Relaxed structures: MoCu5

In MoCu5, one Cu atom in 45 (site 2 of 3) was replaced by Pd or Au. All runs used one cell of 54 atoms, in which the atoms and the lattice relaxed.

MoCu5 (P4/mmm), relaxed in r2SCAN:
{"group": "P4/mmm", "cell": {"a": 2.557, "c": 11.161}, "sites": [["Cu", "1d", 0.5, 0.5, 0.5], ["Cu", "2g", 0, 0, 0.3426], ["Cu", "2h", 0.5, 0.5, 0.1833], ["Mo", "1a", 0, 0, 0]]}

MoCu5 (P4/mmm), relaxed in PBEsol:
{"group": "P4/mmm", "cell": {"a": 2.549, "c": 11.09}, "sites": [["Cu", "1d", 0.5, 0.5, 0.5], ["Cu", "2g", 0, 0, 0.3423], ["Cu", "2h", 0.5, 0.5, 0.1826], ["Mo", "1a", 0, 0, 0]]}

Pd substituting for Cu (site 2 of 3) in MoCu5 (P4/mmm), 1 in 45, relaxed in r2SCAN:
{"group": "P4mm", "cell": {"a": 7.681, "c": 11.196}, "sites": [["Cu", "1a", 0, 0, 0.6573], ["Cu", "1b", 0.5, 0.5, 0.1828], ["Cu", "1b", 0.5, 0.5, 0.4996], ["Cu", "1b", 0.5, 0.5, 0.8172], ["Cu", "4d", 0.1665, 0.1665, 0.8164], ["Cu", "4d", 0.1688, 0.1688, 0.1807], ["Cu", "4d", 0.1699, 0.1699, 0.5031], ["Cu", "4d", 0.3333, 0.3333, 0.3422], ["Cu", "4d", 0.3341, 0.3341, 0.6584], ["Cu", "4e", 0, 0.334, 0.6584], ["Cu", "4e", 0, 0.3372, 0.3426], ["Cu", "4f", 0.167, 0.5, 0.8169], ["Cu", "4f", 0.1672, 0.5, 0.1823], ["Cu", "4f", 0.1675, 0.5, 0.5007], ["Mo", "1a", 0, 0, 0.9997], ["Mo", "4d", 0.3332, 0.3332, 0.9995], ["Mo", "4e", 0, 0.3336, 0.9987], ["Pd", "1a", 0, 0, 0.344]]}

Pd substituting for Cu (site 2 of 3) in MoCu5 (P4/mmm), 1 in 45, relaxed in PBEsol:
{"group": "P4mm", "cell": {"a": 7.653, "c": 11.134}, "sites": [["Cu", "1a", 0, 0, 0.6576], ["Cu", "1b", 0.5, 0.5, 0.182], ["Cu", "1b", 0.5, 0.5, 0.4996], ["Cu", "1b", 0.5, 0.5, 0.8179], ["Cu", "4d", 0.1665, 0.1665, 0.8173], ["Cu", "4d", 0.1687, 0.1687, 0.18], ["Cu", "4d", 0.1697, 0.1697, 0.5029], ["Cu", "4d", 0.3333, 0.3333, 0.3418], ["Cu", "4d", 0.3341, 0.3341, 0.6587], ["Cu", "4e", 0, 0.334, 0.6587], ["Cu", "4e", 0, 0.337, 0.3423], ["Cu", "4f", 0.1669, 0.5, 0.8177], ["Cu", "4f", 0.1672, 0.5, 0.1815], ["Cu", "4f", 0.1674, 0.5, 0.5007], ["Mo", "1a", 0, 0, 0.9998], ["Mo", "4d", 0.3332, 0.3332, 0.9995], ["Mo", "4e", 0, 0.3336, 0.9987], ["Pd", "1a", 0, 0, 0.3435]]}

Au substituting for Cu (site 2 of 3) in MoCu5 (P4/mmm), 1 in 45, relaxed in r2SCAN:
{"group": "P4mm", "cell": {"a": 7.692, "c": 11.211}, "sites": [["Au", "1a", 0, 0, 0.3434], ["Cu", "1a", 0, 0, 0.6579], ["Cu", "1b", 0.5, 0.5, 0.1822], ["Cu", "1b", 0.5, 0.5, 0.5002], ["Cu", "1b", 0.5, 0.5, 0.8171], ["Cu", "4d", 0.1667, 0.1667, 0.8163], ["Cu", "4d", 0.1703, 0.1703, 0.1791], ["Cu", "4d", 0.1712, 0.1712, 0.5048], ["Cu", "4d", 0.3338, 0.3338, 0.3422], ["Cu", "4d", 0.3344, 0.3344, 0.6591], ["Cu", "4e", 0, 0.3343, 0.6589], ["Cu", "4e", 0, 0.3397, 0.3428], ["Cu", "4f", 0.1669, 0.5, 0.8169], ["Cu", "4f", 0.1673, 0.5, 0.1817], ["Cu", "4f", 0.1677, 0.5, 0.5014], ["Mo", "1a", 0, 0, 0.9984], ["Mo", "4d", 0.3334, 0.3334, 0.9989], ["Mo", "4e", 0, 0.3336, 0.9982]]}

Au substituting for Cu (site 2 of 3) in MoCu5 (P4/mmm), 1 in 45, relaxed in PBEsol:
{"group": "P4mm", "cell": {"a": 7.666, "c": 11.141}, "sites": [["Au", "1a", 0, 0, 0.3431], ["Cu", "1a", 0, 0, 0.6581], ["Cu", "1b", 0.5, 0.5, 0.1815], ["Cu", "1b", 0.5, 0.5, 0.5002], ["Cu", "1b", 0.5, 0.5, 0.8179], ["Cu", "4d", 0.1666, 0.1666, 0.8171], ["Cu", "4d", 0.1701, 0.1701, 0.1785], ["Cu", "4d", 0.1711, 0.1711, 0.5046], ["Cu", "4d", 0.3338, 0.3338, 0.3419], ["Cu", "4d", 0.3343, 0.3343, 0.6593], ["Cu", "4e", 0, 0.3343, 0.6591], ["Cu", "4e", 0, 0.3394, 0.3424], ["Cu", "4f", 0.1669, 0.5, 0.8177], ["Cu", "4f", 0.1673, 0.5, 0.1809], ["Cu", "4f", 0.1677, 0.5, 0.5013], ["Mo", "1a", 0, 0, 0.9986], ["Mo", "4d", 0.3334, 0.3334, 0.9989], ["Mo", "4e", 0, 0.3336, 0.9983]]}
